Relaxed structures: Sn3Si5

In Sn3Si5, every Sn atom was replaced by Ge or Pb. Each began in the structure of Sn3Si5, and the atoms and the lattice relaxed within its symmetry.

Sn3Si5 (I-42m), relaxed in vdW-DF3-opt2 (Quantum ESPRESSO):
{"group": "I-42m", "cell": {"a": 5.893, "c": 11.768}, "sites": [["Si", "2a", 0, 0, 0], ["Si", "8i", 0.2323, 0.2323, 0.1187], ["Sn", "2b", 0, 0, 0.5], ["Sn", "4d", 0, 0.5, 0.25]]}

Sn3Si5 (I-42m), relaxed in HSE06 (our DFT code):
{"group": "I-42m", "cell": {"a": 5.86, "c": 11.702}, "sites": [["Si", "2a", 0, 0, 0], ["Si", "8i", 0.2328, 0.2328, 0.1188], ["Sn", "2b", 0, 0, 0.5], ["Sn", "4d", 0, 0.5, 0.25]]}

Sn3Si5 (I-42m), relaxed in HSE12 (our DFT code):
{"group": "I-42m", "cell": {"a": 5.849, "c": 11.681}, "sites": [["Si", "2a", 0, 0, 0], ["Si", "8i", 0.2329, 0.2329, 0.1189], ["Sn", "2b", 0, 0, 0.5], ["Sn", "4d", 0, 0.5, 0.25]]}

Sn3Si5 (I-42m), relaxed in LDA (SIESTA):
{"group": "I-42m", "cell": {"a": 5.835, "c": 11.654}, "sites": [["Si", "2a", 0, 0, 0], ["Si", "8i", 0.233, 0.233, 0.1188], ["Sn", "2b", 0, 0, 0.5], ["Sn", "4d", 0, 0.5, 0.25]]}

Ge3Si5 (I-42m), relaxed in vdW-DF3-opt2 (Quantum ESPRESSO):
{"group": "I-42m", "cell": {"a": 5.538, "c": 11.076}, "sites": [["Ge", "2b", 0, 0, 0.5], ["Ge", "4d", 0, 0.5, 0.25], ["Si", "2a", 0, 0, 0], ["Si", "8i", 0.2468, 0.2468, 0.1238]]}

Ge3Si5 (I-42m), relaxed in HSE12 (our DFT code):
{"group": "I-42m", "cell": {"a": 5.513, "c": 11.026}, "sites": [["Ge", "2b", 0, 0, 0.5], ["Ge", "4d", 0, 0.5, 0.25], ["Si", "2a", 0, 0, 0], ["Si", "8i", 0.2465, 0.2465, 0.1237]]}

Pb3Si5 (I-42m), relaxed in PBEsol (our DFT code):
{"group": "I-42m", "cell": {"a": 5.978, "c": 11.943}, "sites": [["Pb", "2b", 0, 0, 0.5], ["Pb", "4d", 0, 0.5, 0.25], ["Si", "2a", 0, 0, 0], ["Si", "8i", 0.2272, 0.2272, 0.1168]]}

Pb3Si5 (I-42m), relaxed in vdW-DF3-opt2 (Quantum ESPRESSO):
{"group": "I-42m", "cell": {"a": 6.032, "c": 12.047}, "sites": [["Pb", "2b", 0, 0, 0.5], ["Pb", "4d", 0, 0.5, 0.25], ["Si", "2a", 0, 0, 0], ["Si", "8i", 0.2266, 0.2266, 0.1167]]}

Pb3Si5 (I-42m), relaxed in r2SCAN+rVV10 (VASP):
{"group": "I-42m", "cell": {"a": 6.005, "c": 11.989}, "sites": [["Pb", "2b", 0, 0, 0.5], ["Pb", "4d", 0, 0.5, 0.25], ["Si", "2a", 0, 0, 0], ["Si", "8i", 0.2258, 0.2258, 0.1163]]}

Pb3Si5 (I-42m), relaxed in HSE06 (our DFT code):
{"group": "I-42m", "cell": {"a": 5.98, "c": 11.939}, "sites": [["Pb", "2b", 0, 0, 0.5], ["Pb", "4d", 0, 0.5, 0.25], ["Si", "2a", 0, 0, 0], ["Si", "8i", 0.228, 0.228, 0.1171]]}

Pb3Si5 (I-42m), relaxed in HSE12 (our DFT code):
{"group": "I-42m", "cell": {"a": 5.964, "c": 11.908}, "sites": [["Pb", "2b", 0, 0, 0.5], ["Pb", "4d", 0, 0.5, 0.25], ["Si", "2a", 0, 0, 0], ["Si", "8i", 0.2283, 0.2283, 0.1172]]}

Pb3Si5 (I-42m), relaxed in LDA (SIESTA):
{"group": "I-42m", "cell": {"a": 5.965, "c": 11.917}, "sites": [["Pb", "2b", 0, 0, 0.5], ["Pb", "4d", 0, 0.5, 0.25], ["Si", "2a", 0, 0, 0], ["Si", "8i", 0.2277, 0.2277, 0.1169]]}

Pb3Si5 (I-42m), held on the lattice of Sn3Si5, relaxed in r2SCAN (our DFT code):
{"group": "I-42m", "cell": {"a": 5.868, "c": 11.718}, "sites": [["Pb", "2b", 0, 0, 0.5], ["Pb", "4d", 0, 0.5, 0.25], ["Si", "2a", 0, 0, 0], ["Si", "8i", 0.2276, 0.2276, 0.1169]]}

Pb3Si5 (I-42m), held on the lattice of Sn3Si5, relaxed in PBEsol (our DFT code):
{"group": "I-42m", "cell": {"a": 5.85, "c": 11.681}, "sites": [["Pb", "2b", 0, 0, 0.5], ["Pb", "4d", 0, 0.5, 0.25], ["Si", "2a", 0, 0, 0], ["Si", "8i", 0.2277, 0.2277, 0.1168]]}

Pb3Si5 (I-42m), held on the lattice of Sn3Si5, relaxed in vdW-DF3-opt2 (Quantum ESPRESSO):
{"group": "I-42m", "cell": {"a": 5.893, "c": 11.767}, "sites": [["Pb", "2b", 0, 0, 0.5], ["Pb", "4d", 0, 0.5, 0.25], ["Si", "2a", 0, 0, 0], ["Si", "8i", 0.2273, 0.2273, 0.1167]]}

Pb3Si5 (I-42m), held on the lattice of Sn3Si5, relaxed in r2SCAN+rVV10 (VASP):
{"group": "I-42m", "cell": {"a": 5.86, "c": 11.701}, "sites": [["Pb", "2b", 0, 0, 0.5], ["Pb", "4d", 0, 0.5, 0.25], ["Si", "2a", 0, 0, 0], ["Si", "8i", 0.2263, 0.2263, 0.1163]]}

Pb3Si5 (I-42m), held on the lattice of Sn3Si5, relaxed in HSE06 (our DFT code):
{"group": "I-42m", "cell": {"a": 5.86, "c": 11.702}, "sites": [["Pb", "2b", 0, 0, 0.5], ["Pb", "4d", 0, 0.5, 0.25], ["Si", "2a", 0, 0, 0], ["Si", "8i", 0.2283, 0.2283, 0.1171]]}

Pb3Si5 (I-42m), held on the lattice of Sn3Si5, relaxed in HSE12 (our DFT code):
{"group": "I-42m", "cell": {"a": 5.849, "c": 11.681}, "sites": [["Pb", "2b", 0, 0, 0.5], ["Pb", "4d", 0, 0.5, 0.25], ["Si", "2a", 0, 0, 0], ["Si", "8i", 0.2286, 0.2286, 0.1172]]}
